Crystal record: PdCuIr4 (P4/mmm)

This crystal was derived from PtCuAl4 (P4/mmm; itself made from Al2Cu by substitution) by replacing Pt by Ag, then replacing Ag by Pd, then replacing Al by Ir.

How was it computed?
The geometry is from PBE (GPAW, 650 eV cutoff) under symmetry constraints. Values from the machine-learned potential MACE-MPA-0 follow a separate relaxation.

Computing times, on virtual CPUs of a shared server
Method | k-points | One run
PBE (GPAW) | 9×9×7 | 1.9 min on 4 CPUs
MACE-MPA-0 | n/a | under 1 s on 1 CPU
One run is the wall time to compute the 6-atom cell from scratch, at fixed geometry with those k-points, plus any analysis of its bands, orbitals and charges, which differs between methods.

The cell's proportions changed by 60% as it relaxed. A machine-learned potential finds that this structure, once disturbed, distorts and gains at least 552 meV per atom. The density of states is a broadened average over interpolated bands, and can be 20% or more from the value at the Fermi level itself.

Where are the atoms?
Tetragonal, P4/mmm (No. 123), with a = 3.609 Å, c = 7.852 Å
Ir 4i (0, 1/2, 0.244)
Cu 1a (0, 0, 0)
Pd 1b (0, 0, 1/2)

What does the calculation predict?
Formation energy (eV/atom): MACE-MPA-0 gives 0.751
Volume per atom (Å³): PBE gives 17.05, MACE-MPA-0 gives 16.91
Bulk modulus (GPa): MACE-MPA-0 gives 200
Density of states at E_F (states/eV per atom): PBE gives 1.41

It has no band gap in PBE, and the states at the Fermi level are mainly Ir d.

What is known of its stability?
At 0 K, MACE-MPA-0 finds a vibration that is very soft or unstable.